Relaxed structures from a DFT study of interstitial C in Ta3N5 (Cmcm)

They can include metastable forms and reference structures, such as a clean host or a free molecule. Learned potentials proposed many of the starting structures, and made any amorphous part.

A periodic cell (CN100Ta60, charge +2), relaxed in r2SCAN:
161
Lattice="5.8084 -5.1308 10.2984 5.8084 -5.1308 -10.2984 13.553 5.1308 0" pbc="T T T"
Ta 15.506 -1.367 -9.683
N 13.569 -1.971 -9.549
N 5.807 -4.637 -9.07
N 9.676 -4.58 -8.896
C 9.682 -5.238 -7.726
Ta 13.574 -3.092 -7.725
Ta 9.674 -2.77 -7.725
N 11.643 -2.357 -7.724
N 15.49 -2.425 -7.724
N 9.673 -4.582 -6.555
N 5.808 -4.638 -6.38
N 13.549 -4.642 -6.382
N 15.502 0.481 -6.371
N 21.301 -1.974 -5.975
Ta 9.685 -6.586 -5.87
N 13.568 -1.971 -5.9
N 17.427 -1.976 -5.905
N 9.677 -1.924 -5.878
Ta 15.505 -1.367 -5.765
Ta 19.363 -1.373 -5.799
Ta 7.696 -1.348 -5.735
Ta 11.661 -1.344 -5.742
Ta 5.799 -3.774 -4.534
Ta 13.566 -3.771 -4.539
Ta 17.434 -3.767 -4.536
Ta 15.502 1.365 -4.523
Ta 9.679 -3.704 -4.402
N 3.875 -3.153 -4.355
N 7.733 -3.161 -4.397
N 11.621 -3.163 -4.405
N 15.496 -3.174 -4.387
N 19.373 -3.16 -4.405
N 13.568 1.973 -4.369
N 9.682 -5.611 -4.049
N 13.559 -5.622 -3.935
N 7.712 -0.474 -3.907
N 11.645 -0.473 -3.912
N 15.498 -0.489 -3.925
N 19.37 -0.49 -3.94
N 11.606 -7.821 -2.596
Ta 9.676 -7.116 -2.612
Ta 13.515 -7.138 -2.593
N 5.798 -2.69 -2.554
N 9.675 -2.742 -2.612
N 13.555 -2.692 -2.581
N 17.438 -2.704 -2.584
N 21.316 -2.698 -2.603
Ta 7.707 -2.007 -2.557
Ta 11.653 -2.01 -2.57
Ta 15.511 -2.019 -2.585
Ta 19.373 -2.017 -2.599
N 11.629 2.427 -2.567
Ta 13.565 3.114 -2.552
Ta 3.868 -1.986 -2.539
N 15.507 2.433 -2.548
N 9.667 -5.606 -1.261
N 13.521 -5.604 -1.244
N 17.453 -5.604 -1.238
N 21.307 -5.62 -1.226
N 7.75 -0.491 -1.216
N 11.626 -0.488 -1.228
N 15.535 -0.486 -1.239
N 19.334 -0.48 -1.247
N 3.872 -0.48 -1.103
N 9.683 -8.284 -0.796
N 13.541 -8.291 -0.754
N 7.747 -3.155 -0.761
N 11.606 -3.162 -0.779
N 15.492 -3.169 -0.775
N 19.376 -3.158 -0.781
N 9.687 1.957 -0.762
N 3.88 -3.116 -0.679
N 13.565 1.971 -0.746
Ta 11.607 -8.904 -0.618
Ta 5.82 -3.78 -0.614
Ta 9.678 -3.768 -0.595
Ta 21.31 -3.766 -0.628
Ta 13.547 -3.748 -0.626
Ta 17.437 -3.747 -0.63
Ta 7.757 1.36 -0.612
Ta 11.625 1.364 -0.614
Ta 15.488 1.351 -0.614
Ta 9.668 -6.512 0.59
Ta 13.505 -6.478 0.584
Ta 17.47 -6.475 0.591
Ta 7.751 -1.372 0.65
Ta 11.617 -1.372 0.621
Ta 15.484 -1.401 0.603
Ta 19.373 -1.401 0.596
Ta 13.555 3.758 0.649
N 11.597 -7.102 0.745
N 15.486 -7.054 0.728
N 13.55 -1.993 0.747
N 21.305 -1.996 0.746
Ta 3.877 -1.454 0.718
N 5.816 -1.971 0.825
N 9.689 -1.98 0.755
N 17.431 -1.978 0.753
N 11.619 3.155 0.754
N 15.494 3.158 0.825
N 5.925 -4.69 1.197
N 9.681 -4.661 1.215
N 13.53 -4.647 1.219
N 17.447 -4.641 1.219
N 21.31 -4.649 1.22
N 15.387 0.438 1.2
N 7.741 0.489 1.231
N 11.618 0.476 1.224
Ta 11.587 -8.222 2.574
N 9.675 -7.548 2.574
N 13.518 -7.485 2.574
Ta 5.83 -3.222 2.573
Ta 9.689 -3.122 2.574
Ta 13.549 -3.115 2.574
Ta 17.431 -3.108 2.574
Ta 21.295 -3.124 2.574
N 3.878 -2.92 2.576
N 7.79 -2.423 2.574
N 11.623 -2.42 2.574
N 15.49 -2.439 2.574
N 19.371 -2.429 2.574
Ta 15.471 1.908 2.574
Ta 11.618 2.007 2.574
N 13.52 2.705 2.574
N 9.681 -4.661 3.933
N 13.532 -4.647 3.929
N 17.446 -4.641 3.929
N 15.386 0.438 3.948
N 11.618 0.476 3.924
N 5.928 -4.69 3.951
N 5.816 -1.971 4.323
N 11.596 -7.102 4.402
N 9.689 -1.981 4.393
N 13.549 -1.993 4.401
N 17.431 -1.978 4.394
N 21.305 -1.996 4.402
Ta 7.75 -1.372 4.498
Ta 11.616 -1.372 4.528
Ta 15.484 -1.401 4.546
Ta 9.667 -6.512 4.558
Ta 19.372 -1.4 4.552
Ta 9.679 -3.768 5.742
Ta 5.821 -3.78 5.761
Ta 13.548 -3.749 5.773
Ta 17.438 -3.747 5.777
N 3.88 -3.116 5.827
Ta 15.488 1.351 5.762
N 7.748 -3.155 5.909
N 11.607 -3.163 5.928
N 15.492 -3.169 5.923
N 9.668 -5.606 6.409
N 11.625 -0.488 6.377
N 15.535 -0.486 6.387
N 19.333 -0.48 6.395
N 13.556 -2.692 7.729
Ta 11.653 -2.01 7.718
Ta 15.511 -2.02 7.734
N 9.676 -2.742 7.76
N 19.371 -0.49 9.088
Ta 9.679 -3.704 9.55
N 11.621 -3.163 9.554

A periodic cell (CN100Ta60, charge +4), relaxed in r2SCAN:
161
Lattice="5.8084 -5.1308 10.2984 5.8084 -5.1308 -10.2984 13.553 5.1308 0" pbc="T T T"
Ta 15.5 -1.339 -9.647
N 13.572 -1.942 -9.528
N 5.838 -4.628 -9.093
Ta 9.705 -3.123 -7.727
Ta 13.562 -3.104 -7.721
N 11.638 -2.419 -7.719
N 15.498 -2.377 -7.728
N 5.817 -4.652 -6.372
N 9.695 -4.653 -6.373
N 13.567 -4.624 -6.362
N 15.494 0.497 -6.372
N 9.698 -1.976 -5.908
N 13.568 -1.96 -5.899
N 17.431 -1.965 -5.901
N 21.301 -1.96 -5.91
Ta 9.665 -6.498 -5.764
Ta 7.765 -1.36 -5.785
Ta 11.632 -1.369 -5.763
Ta 19.361 -1.377 -5.766
Ta 15.497 -1.368 -5.744
Ta 5.82 -3.744 -4.559
Ta 9.692 -3.74 -4.563
Ta 17.433 -3.753 -4.524
Ta 13.564 -3.741 -4.517
Ta 15.496 1.388 -4.512
N 3.882 -3.14 -4.401
N 7.754 -3.147 -4.386
N 11.626 -3.148 -4.374
N 15.504 -3.133 -4.372
N 19.371 -3.136 -4.365
N 13.556 1.989 -4.406
N 9.671 -5.593 -3.921
N 13.556 -5.596 -3.909
N 7.752 -0.466 -3.938
N 11.639 -0.472 -3.918
N 15.511 -0.457 -3.915
N 19.382 -0.456 -3.914
N 11.61 -7.837 -2.561
Ta 9.702 -7.084 -2.601
Ta 13.568 -7.145 -2.572
N 5.802 -2.699 -2.57
N 9.693 -2.699 -2.566
N 13.568 -2.673 -2.562
N 21.305 -2.635 -2.553
Ta 3.837 -1.992 -2.586
Ta 7.754 -1.973 -2.601
Ta 11.662 -1.984 -2.573
Ta 15.507 -1.991 -2.56
Ta 19.358 -1.948 -2.597
N 11.615 2.424 -2.582
N 15.482 2.443 -2.582
Ta 13.538 3.118 -2.585
N 17.448 -2.688 -2.548
N 21.306 -5.599 -1.264
N 9.872 -5.573 -1.181
N 13.593 -5.615 -1.222
N 17.453 -5.603 -1.236
N 3.895 -0.49 -1.225
N 7.765 -0.46 -1.228
N 11.591 -0.469 -1.211
N 15.45 -0.469 -1.215
N 19.186 -0.441 -1.173
N 13.573 -8.301 -0.755
Ta 5.82 -3.668 -0.751
N 3.862 -3.164 -0.761
N 11.621 -3.16 -0.751
N 15.489 -3.152 -0.75
N 7.745 -3.111 -0.834
N 13.544 2 -0.758
N 9.665 -8.21 -0.668
Ta 21.305 -3.816 -0.72
Ta 9.671 -3.672 -0.747
N 19.391 -3.08 -0.662
N 9.686 2.049 -0.738
Ta 11.67 -8.91 -0.638
Ta 13.552 -3.766 -0.619
Ta 17.388 -3.779 -0.635
Ta 7.758 1.38 -0.613
Ta 11.609 1.387 -0.608
Ta 15.475 1.383 -0.612
Ta 9.852 -6.603 0.541
Ta 19.199 -1.476 0.547
Ta 13.636 -6.482 0.624
Ta 17.454 -6.491 0.628
Ta 3.881 -1.384 0.623
Ta 7.744 -1.375 0.618
Ta 11.591 -1.364 0.629
Ta 15.413 -1.343 0.63
Ta 13.557 3.767 0.627
N 5.818 -2.085 0.738
N 9.666 -2.077 0.74
N 11.701 -7.055 0.791
N 15.528 -7.117 0.764
N 13.513 -1.963 0.769
N 17.349 -1.916 0.793
N 11.62 3.186 0.768
N 15.5 3.174 0.768
N 7.751 -6.662 0.915
N 21.308 -4.528 1.15
C 7.746 -5.297 1.181
N 6.521 -4.709 1.236
N 8.982 -4.705 1.228
N 13.587 -4.637 1.223
N 17.407 -4.625 1.208
N 3.918 0.468 1.225
N 7.755 0.484 1.228
N 11.577 0.491 1.232
N 15.449 0.503 1.232
N 9.701 -7.581 2.538
N 19.35 -2.454 2.538
Ta 11.65 -8.261 2.597
N 13.586 -7.567 2.583
Ta 13.537 -3.113 2.584
Ta 17.394 -3.13 2.607
Ta 21.299 -3.138 2.647
N 3.895 -2.461 2.577
N 11.584 -2.46 2.576
N 15.466 -2.423 2.583
N 7.742 -2.319 2.59
Ta 11.617 2.03 2.578
Ta 15.488 2.028 2.578
N 13.553 2.723 2.579
Ta 5.845 -3.079 2.655
Ta 9.641 -3.079 2.654
N 5.761 -4.639 3.896
N 9.729 -4.64 3.893
N 13.551 -4.641 3.919
N 17.417 -4.649 3.928
N 11.619 0.499 3.93
N 15.49 0.499 3.933
N 11.631 -7.098 4.38
N 5.812 -1.966 4.383
N 9.669 -1.966 4.385
N 13.541 -1.955 4.386
N 17.419 -1.963 4.383
N 21.301 -1.936 4.374
Ta 9.697 -6.5 4.511
Ta 15.48 -1.359 4.521
Ta 19.346 -1.371 4.517
Ta 11.625 -1.349 4.537
Ta 7.744 -1.329 4.55
Ta 5.807 -3.761 5.785
Ta 9.682 -3.754 5.785
Ta 17.429 -3.757 5.77
Ta 13.548 -3.746 5.758
Ta 15.493 1.374 5.764
N 7.74 -3.155 5.914
N 11.612 -3.152 5.905
N 15.489 -3.152 5.897
N 3.873 -3.142 5.929
N 9.667 -5.61 6.353
N 11.617 -0.477 6.374
N 15.487 -0.475 6.371
N 19.358 -0.48 6.353
N 9.686 -2.711 7.721
N 13.558 -2.7 7.717
Ta 11.63 -2.019 7.717
Ta 15.489 -2.03 7.687
N 19.348 -0.471 9.057
N 11.636 -3.142 9.541
Ta 9.712 -3.771 9.682

A periodic cell (CN100Ta60), relaxed in r2SCAN:
161
Lattice="5.8084 -5.1308 10.2984 5.8084 -5.1308 -10.2984 13.553 5.1308 0" pbc="T T T"
Ta 15.494 -1.374 -9.681
N 13.562 -1.981 -9.556
N 5.823 -4.647 -9.073
Ta 9.661 -3.082 -7.779
Ta 13.539 -3.107 -7.725
N 15.482 -2.428 -7.722
N 11.641 -2.348 -7.745
C 8.972 -4.792 -6.692
N 10.261 -4.684 -6.45
N 5.785 -4.657 -6.375
N 13.555 -4.65 -6.376
N 15.491 0.474 -6.376
N 9.674 -2.067 -5.874
N 21.25 -2.079 -5.884
N 13.552 -1.976 -5.901
N 17.424 -1.986 -5.907
Ta 7.742 -1.386 -5.789
Ta 11.613 -1.392 -5.786
Ta 15.49 -1.377 -5.768
Ta 19.361 -1.383 -5.771
Ta 9.669 -6.554 -5.71
Ta 5.8 -3.779 -4.537
Ta 13.566 -3.768 -4.537
Ta 17.424 -3.775 -4.533
Ta 15.488 1.359 -4.532
N 3.871 -3.172 -4.382
N 7.738 -3.185 -4.382
N 11.642 -3.161 -4.361
N 15.491 -3.166 -4.382
N 19.351 -3.186 -4.368
N 13.555 1.952 -4.386
Ta 9.693 -3.68 -4.333
N 9.623 -5.598 -3.938
N 13.557 -5.62 -3.931
N 7.731 -0.499 -3.922
N 11.625 -0.495 -3.924
N 15.498 -0.49 -3.925
N 19.363 -0.497 -3.924
N 11.61 -7.829 -2.579
Ta 9.676 -7.144 -2.554
Ta 13.552 -7.149 -2.577
N 5.803 -2.699 -2.569
N 9.684 -2.708 -2.57
N 13.567 -2.686 -2.566
N 17.428 -2.703 -2.571
N 21.299 -2.715 -2.572
Ta 3.864 -2.024 -2.573
Ta 7.703 -2.008 -2.564
Ta 11.669 -2.002 -2.561
Ta 15.508 -2.014 -2.568
Ta 19.366 -2.026 -2.572
N 11.621 2.419 -2.574
N 15.489 2.421 -2.572
Ta 13.556 3.104 -2.575
N 9.685 -5.613 -1.219
N 13.544 -5.602 -1.242
N 17.438 -5.611 -1.238
N 21.303 -5.625 -1.227
N 3.854 -0.492 -1.231
N 7.737 -0.49 -1.222
N 11.637 -0.483 -1.219
N 15.501 -0.485 -1.224
N 19.366 -0.489 -1.222
N 9.679 -8.296 -0.767
N 13.551 -8.292 -0.771
N 3.876 -3.163 -0.754
N 7.75 -3.169 -0.758
N 11.611 -3.162 -0.758
N 15.492 -3.165 -0.757
N 19.366 -3.166 -0.758
N 9.684 1.958 -0.761
N 13.557 1.967 -0.755
Ta 11.621 -8.9 -0.623
Ta 5.813 -3.774 -0.605
Ta 9.682 -3.771 -0.572
Ta 13.555 -3.761 -0.619
Ta 17.429 -3.767 -0.622
Ta 21.296 -3.776 -0.62
Ta 7.745 1.37 -0.618
Ta 11.622 1.372 -0.612
Ta 15.491 1.363 -0.608
Ta 9.68 -6.518 0.622
Ta 13.54 -6.497 0.614
Ta 17.438 -6.502 0.617
Ta 3.873 -1.378 0.616
Ta 7.74 -1.373 0.63
Ta 11.619 -1.371 0.627
Ta 15.491 -1.374 0.622
Ta 19.362 -1.376 0.623
Ta 13.559 3.76 0.625
N 11.609 -7.112 0.742
N 15.485 -7.092 0.741
N 5.808 -1.978 0.769
N 9.681 -1.975 0.769
N 13.553 -1.966 0.766
N 17.428 -1.972 0.766
N 21.299 -1.983 0.764
N 11.618 3.155 0.76
N 15.492 3.159 0.771
N 5.814 -4.657 1.23
N 9.679 -4.662 1.237
N 17.433 -4.651 1.219
N 21.301 -4.656 1.227
N 13.54 -4.644 1.218
N 3.914 0.491 1.197
N 7.731 0.481 1.226
N 11.608 0.479 1.229
N 15.486 0.475 1.226
N 13.521 -7.435 2.548
Ta 11.625 -8.243 2.576
N 9.69 -7.566 2.576
Ta 5.801 -3.12 2.59
Ta 9.677 -3.117 2.587
Ta 13.553 -3.119 2.573
Ta 17.422 -3.124 2.572
Ta 21.296 -3.122 2.576
N 3.866 -2.447 2.585
N 7.747 -2.438 2.57
N 11.616 -2.436 2.575
N 15.489 -2.448 2.572
N 19.363 -2.447 2.576
Ta 11.61 2.013 2.577
Ta 15.482 2.002 2.594
N 13.545 2.692 2.568
N 5.803 -4.67 3.922
N 9.684 -4.658 3.926
N 13.57 -4.662 3.921
N 17.403 -4.667 3.92
N 15.486 0.445 3.915
N 11.613 0.472 3.922
N 11.616 -7.116 4.403
N 5.832 -2.024 4.396
N 9.679 -1.982 4.39
N 13.551 -1.987 4.391
N 17.427 -1.989 4.389
N 21.3 -1.981 4.389
Ta 9.681 -6.51 4.534
Ta 7.738 -1.374 4.526
Ta 11.617 -1.379 4.531
Ta 15.489 -1.39 4.536
Ta 19.359 -1.384 4.535
Ta 5.822 -3.768 5.765
Ta 9.686 -3.771 5.769
Ta 13.556 -3.78 5.768
Ta 17.427 -3.781 5.765
Ta 15.475 1.358 5.764
N 7.75 -3.176 5.92
N 11.62 -3.173 5.911
N 15.491 -3.193 5.915
N 3.869 -3.147 5.903
N 9.681 -5.623 6.375
N 11.614 -0.494 6.371
N 15.489 -0.509 6.371
N 19.36 -0.496 6.374
N 9.684 -2.7 7.721
N 13.557 -2.712 7.722
Ta 11.625 -2.022 7.722
Ta 15.496 -2.031 7.718
N 19.362 -0.491 9.074
N 11.618 -3.163 9.532
Ta 9.683 -3.765 9.656

A periodic cell (CN100Ta60, charge -2), relaxed in r2SCAN:
161
Lattice="5.8084 -5.1308 10.2984 5.8084 -5.1308 -10.2984 13.553 5.1308 0" pbc="T T T"
Ta 15.497 -1.38 -9.657
N 13.549 -1.974 -9.553
N 5.807 -4.646 -9.076
Ta 9.683 -3.113 -7.727
Ta 13.566 -3.108 -7.721
N 11.618 -2.424 -7.729
N 15.46 -2.358 -7.738
N 5.816 -4.646 -6.371
N 9.692 -4.65 -6.375
N 13.536 -4.646 -6.374
N 15.477 0.485 -6.37
N 9.681 -1.977 -5.912
N 13.541 -1.971 -5.912
N 21.309 -1.968 -5.909
N 17.423 -1.949 -5.919
Ta 9.685 -6.503 -5.765
Ta 7.745 -1.375 -5.765
Ta 11.616 -1.373 -5.769
Ta 15.489 -1.386 -5.773
Ta 19.359 -1.38 -5.768
Ta 17.437 -3.799 -4.593
Ta 5.812 -3.772 -4.532
Ta 9.688 -3.764 -4.532
Ta 13.572 -3.756 -4.536
Ta 15.489 1.358 -4.533
N 3.873 -3.173 -4.387
N 7.749 -3.176 -4.385
N 11.621 -3.159 -4.387
N 15.46 -3.105 -4.368
N 19.4 -3.103 -4.359
N 13.555 1.971 -4.387
N 9.691 -5.613 -3.921
N 13.58 -5.615 -3.924
N 7.749 -0.492 -3.93
N 11.621 -0.484 -3.925
N 15.487 -0.474 -3.913
N 19.361 -0.474 -3.913
N 11.621 -7.829 -2.574
Ta 9.684 -7.152 -2.571
Ta 13.56 -7.151 -2.579
N 5.812 -2.695 -2.574
N 9.682 -2.706 -2.572
N 13.548 -2.705 -2.561
N 17.429 -2.711 -2.576
N 21.31 -2.698 -2.558
Ta 3.877 -2.018 -2.582
Ta 7.751 -2.02 -2.579
Ta 11.625 -2.025 -2.577
Ta 15.499 -2.029 -2.582
Ta 19.36 -2.029 -2.577
N 11.619 2.436 -2.575
N 15.491 2.438 -2.572
Ta 13.558 3.116 -2.57
N 9.684 -5.617 -1.225
N 13.555 -5.615 -1.228
N 17.431 -5.616 -1.227
N 21.307 -5.61 -1.23
N 3.875 -0.483 -1.229
N 7.75 -0.485 -1.228
N 11.627 -0.49 -1.237
N 15.493 -0.482 -1.221
N 19.366 -0.479 -1.22
N 9.689 -8.295 -0.754
N 13.558 -8.292 -0.762
N 3.873 -3.162 -0.765
N 7.744 -3.162 -0.76
N 11.614 -3.169 -0.758
N 15.491 -3.163 -0.758
N 19.365 -3.164 -0.757
N 9.68 1.972 -0.763
N 13.552 1.97 -0.762
Ta 11.623 -8.898 -0.619
Ta 5.808 -3.762 -0.619
Ta 9.677 -3.768 -0.613
Ta 13.556 -3.764 -0.617
Ta 17.429 -3.764 -0.631
Ta 21.303 -3.768 -0.621
Ta 7.743 1.371 -0.622
Ta 11.614 1.366 -0.618
Ta 15.488 1.367 -0.616
Ta 9.682 -6.501 0.622
Ta 13.555 -6.5 0.617
Ta 17.429 -6.499 0.614
Ta 3.868 -1.37 0.617
Ta 7.745 -1.366 0.619
Ta 11.614 -1.377 0.606
Ta 15.489 -1.363 0.617
Ta 19.365 -1.365 0.615
Ta 13.545 3.752 0.636
N 15.494 3.157 0.746
N 11.62 -7.095 0.763
N 15.49 -7.103 0.757
N 5.807 -1.967 0.755
N 9.679 -1.977 0.764
N 13.552 -1.972 0.764
N 17.428 -1.966 0.756
N 21.3 -1.966 0.762
N 11.619 3.147 0.766
N 9.673 -4.651 1.227
N 13.559 -4.65 1.225
N 5.802 -4.645 1.229
N 17.427 -4.648 1.223
N 21.3 -4.647 1.226
N 3.873 0.482 1.226
N 7.754 0.483 1.225
N 11.578 0.47 1.196
N 15.479 0.486 1.23
Ta 11.617 -8.248 2.576
N 9.681 -7.572 2.573
N 13.555 -7.57 2.571
Ta 5.8 -3.108 2.573
Ta 9.67 -3.11 2.591
Ta 13.558 -3.112 2.587
Ta 17.422 -3.113 2.57
Ta 21.294 -3.117 2.577
N 3.868 -2.417 2.57
N 7.733 -2.43 2.562
N 11.617 -2.44 2.577
N 15.498 -2.432 2.562
N 19.362 -2.429 2.573
Ta 11.633 1.944 2.603
Ta 15.473 2.025 2.582
N 13.585 2.789 2.557
N 9.672 -4.667 3.913
N 13.562 -4.67 3.91
N 5.797 -4.649 3.92
N 17.424 -4.65 3.922
N 10.865 0.496 3.926
C 12.374 0.475 3.902
N 15.515 0.485 3.927
N 11.618 -7.097 4.386
N 5.811 -1.978 4.388
N 9.645 -2.028 4.391
N 13.596 -2.048 4.397
N 17.424 -1.975 4.387
N 21.295 -1.962 4.386
Ta 9.679 -6.507 4.535
Ta 7.753 -1.367 4.533
Ta 15.485 -1.368 4.537
Ta 19.358 -1.369 4.531
Ta 11.633 -1.342 4.497
Ta 5.803 -3.761 5.764
Ta 9.68 -3.75 5.753
Ta 13.559 -3.755 5.758
Ta 17.429 -3.765 5.766
Ta 15.479 1.377 5.765
N 3.873 -3.154 5.915
N 7.737 -3.17 5.919
N 11.621 -3.156 5.885
N 15.501 -3.172 5.924
N 9.689 -5.617 6.367
N 11.585 -0.496 6.387
N 15.468 -0.483 6.374
N 19.354 -0.482 6.372
N 9.683 -2.714 7.719
N 13.553 -2.708 7.72
Ta 11.618 -2.011 7.697
Ta 15.491 -2.015 7.726
N 19.366 -0.478 9.066
N 11.617 -3.165 9.536
Ta 9.687 -3.763 9.675

A periodic cell (CN100Ta60, charge -1, atomic moments summing to 0.7 μB), relaxed in r2SCAN:
161
Lattice="5.8084 -5.1308 10.2984 5.8084 -5.1308 -10.2984 13.553 5.1308 0" pbc="T T T"
Ta 15.493 -1.368 -9.682
N 13.563 -1.971 -9.555
N 5.825 -4.644 -9.072
Ta 9.671 -3.115 -7.741
Ta 13.541 -3.103 -7.724
N 15.487 -2.418 -7.726
N 11.648 -2.343 -7.744
C 8.976 -4.69 -6.489
N 10.363 -4.67 -6.44
N 5.786 -4.646 -6.373
N 13.569 -4.644 -6.376
N 15.497 0.481 -6.376
N 21.261 -2.051 -5.894
N 9.679 -1.999 -5.905
N 13.56 -1.968 -5.906
N 17.428 -1.977 -5.91
Ta 7.741 -1.375 -5.781
Ta 11.617 -1.381 -5.78
Ta 15.493 -1.371 -5.767
Ta 19.365 -1.37 -5.769
Ta 9.676 -6.52 -5.74
Ta 5.812 -3.763 -4.532
Ta 9.674 -3.753 -4.501
Ta 13.549 -3.759 -4.537
Ta 17.423 -3.764 -4.534
Ta 15.494 1.367 -4.532
N 3.874 -3.16 -4.386
N 15.49 -3.157 -4.385
N 19.354 -3.175 -4.374
N 7.72 -3.13 -4.37
N 11.638 -3.131 -4.374
N 13.557 1.957 -4.386
N 9.695 -5.613 -3.916
N 13.541 -5.613 -3.929
N 7.746 -0.479 -3.918
N 11.62 -0.482 -3.921
N 15.5 -0.482 -3.924
N 19.379 -0.487 -3.924
N 11.618 -7.838 -2.578
Ta 9.687 -7.147 -2.574
Ta 13.557 -7.144 -2.575
N 5.805 -2.697 -2.562
N 9.681 -2.728 -2.597
N 13.561 -2.689 -2.569
N 17.429 -2.696 -2.574
N 21.303 -2.71 -2.576
Ta 3.876 -2.02 -2.573
Ta 7.74 -2.02 -2.578
Ta 11.631 -2.021 -2.582
Ta 15.498 -2.017 -2.573
Ta 19.369 -2.021 -2.575
N 11.623 2.431 -2.575
N 15.492 2.426 -2.573
Ta 13.56 3.11 -2.577
N 9.678 -5.616 -1.227
N 13.551 -5.6 -1.241
N 17.432 -5.605 -1.237
N 21.305 -5.616 -1.229
N 3.867 -0.487 -1.23
N 7.747 -0.482 -1.223
N 11.62 -0.48 -1.226
N 15.497 -0.482 -1.227
N 19.366 -0.483 -1.225
N 9.683 -8.296 -0.765
N 13.555 -8.286 -0.766
N 3.873 -3.162 -0.755
N 7.748 -3.161 -0.76
N 11.613 -3.159 -0.765
N 15.493 -3.161 -0.76
N 19.366 -3.162 -0.761
N 9.684 1.967 -0.764
N 13.556 1.97 -0.758
Ta 11.622 -8.894 -0.621
Ta 5.812 -3.764 -0.612
Ta 9.681 -3.765 -0.613
Ta 13.554 -3.758 -0.625
Ta 17.429 -3.762 -0.623
Ta 21.301 -3.766 -0.622
Ta 7.746 1.372 -0.62
Ta 11.62 1.37 -0.621
Ta 15.49 1.366 -0.613
Ta 9.683 -6.504 0.617
Ta 13.55 -6.496 0.623
Ta 17.433 -6.5 0.624
Ta 3.874 -1.372 0.616
Ta 7.743 -1.365 0.62
Ta 11.618 -1.366 0.614
Ta 15.491 -1.368 0.619
Ta 19.364 -1.368 0.62
Ta 13.559 3.765 0.621
N 11.611 -7.105 0.741
N 15.488 -7.097 0.753
N 5.809 -1.971 0.767
N 9.682 -1.97 0.758
N 13.554 -1.96 0.759
N 17.429 -1.964 0.761
N 21.3 -1.974 0.759
N 11.62 3.163 0.757
N 15.492 3.161 0.768
N 9.685 -4.65 1.224
N 5.814 -4.649 1.227
N 13.546 -4.638 1.217
N 17.43 -4.643 1.218
N 21.301 -4.649 1.226
N 3.885 0.486 1.204
N 7.734 0.487 1.226
N 11.61 0.485 1.225
N 15.486 0.482 1.226
N 13.52 -7.443 2.55
Ta 11.629 -8.235 2.577
N 9.688 -7.557 2.572
Ta 5.809 -3.11 2.59
Ta 9.679 -3.112 2.575
Ta 13.55 -3.111 2.571
Ta 17.425 -3.115 2.572
Ta 21.3 -3.114 2.573
N 3.871 -2.435 2.584
N 7.752 -2.431 2.566
N 11.617 -2.427 2.572
N 15.489 -2.438 2.57
N 19.364 -2.439 2.573
Ta 11.611 2.021 2.572
Ta 15.482 2.017 2.59
N 13.546 2.7 2.566
N 5.811 -4.666 3.915
N 9.682 -4.651 3.922
N 17.42 -4.65 3.922
N 13.554 -4.646 3.923
N 11.61 0.482 3.92
N 15.487 0.46 3.913
N 11.612 -7.102 4.395
N 5.844 -2.03 4.397
N 9.681 -1.976 4.386
N 13.551 -1.968 4.386
N 17.428 -1.972 4.386
N 21.3 -1.974 4.386
Ta 9.681 -6.502 4.532
Ta 7.742 -1.366 4.529
Ta 11.616 -1.369 4.529
Ta 15.489 -1.378 4.533
Ta 19.361 -1.376 4.534
Ta 5.823 -3.761 5.76
Ta 9.688 -3.763 5.766
Ta 13.556 -3.771 5.766
Ta 17.428 -3.774 5.764
Ta 15.483 1.369 5.76
N 3.874 -3.153 5.895
N 7.755 -3.171 5.921
N 11.621 -3.161 5.91
N 15.492 -3.177 5.912
N 9.685 -5.614 6.374
N 11.612 -0.484 6.37
N 15.491 -0.495 6.369
N 19.364 -0.492 6.372
N 9.685 -2.693 7.722
N 13.557 -2.697 7.723
Ta 11.624 -2.014 7.724
Ta 15.496 -2.022 7.718
N 19.367 -0.486 9.072
N 11.618 -3.157 9.534
Ta 9.683 -3.763 9.671
